Relaxed structures: C

Biaxial strain was applied to pure C in the (0001) plane. Positive strain is tensile. The atoms and the rest of the lattice relaxed, so that the only stress is the imposed one.

C (P63/mmc), -0.8% biaxial strain in the (0001) plane, relaxed in rev-vdW-DF2 (VASP):
{"group": "P6_3/mmc", "cell": {"a": 2.446, "c": 6.628}, "sites": [["C", "2b", 0, 0, 0.25], ["C", "2c", "1/3", "2/3", 0.25]]}

C (P63/mmc), -1.6% biaxial strain in the (0001) plane, relaxed in rev-vdW-DF2 (VASP):
{"group": "P6_3/mmc", "cell": {"a": 2.426, "c": 6.617}, "sites": [["C", "2b", 0, 0, 0.25], ["C", "2c", "1/3", "2/3", 0.25]]}

C (P63/mmc), -2.4% biaxial strain in the (0001) plane, relaxed in rev-vdW-DF2 (VASP):
{"group": "P6_3/mmc", "cell": {"a": 2.406, "c": 6.605}, "sites": [["C", "2b", 0, 0, 0.25], ["C", "2c", "1/3", "2/3", 0.25]]}

C (P63/mmc), -2.4% biaxial strain in the (0001) plane, other dimensions held, relaxed in rev-vdW-DF2 (VASP):
{"group": "P6_3/mmc", "cell": {"a": 2.406, "c": 6.639}, "sites": [["C", "2b", 0, 0, 0.25], ["C", "2c", "1/3", "2/3", 0.25]]}
